Relaxed structures: MgCuO2

Films of MgCuO2 with (001) faces were cut to different thicknesses. Each has the bulk's composition, and bare surfaces. The in-plane lattice was held at the bulk's, and all atoms relaxed.

The (001) surface of MgCuO2 (I41/amd), 4.5 Å film, relaxed in LDA (VASP):
8
Lattice="3.9993 0 0 0 3.9993 0 0 0 15.5023" pbc="T T F"
O 2 2 6.532
Cu 0 2 6.582
O 0 0 6.695
Mg 2 0 6.698
Mg 0 0 8.804
O 2 0 8.807
Cu 2 2 8.92
O 0 2 8.97

The (001) surface of MgCuO2 (I41/amd), 9.1 Å film, relaxed in LDA (VASP):
16
Lattice="3.9993 0 0 0 3.9993 0 0 0 20.0332" pbc="T T F"
Cu 0 2 6.568
O 2 2 6.595
O 0 0 6.708
Mg 2 0 6.72
O 2 0 8.803
Mg 0 0 8.896
Cu 2 2 8.87
O 0 2 9.011
O 0 0 11.022
Mg 0 2 11.137
Cu 2 0 11.163
O 2 2 11.23
O 0 2 13.325
Mg 2 2 13.314
O 2 0 13.438
Cu 0 0 13.465
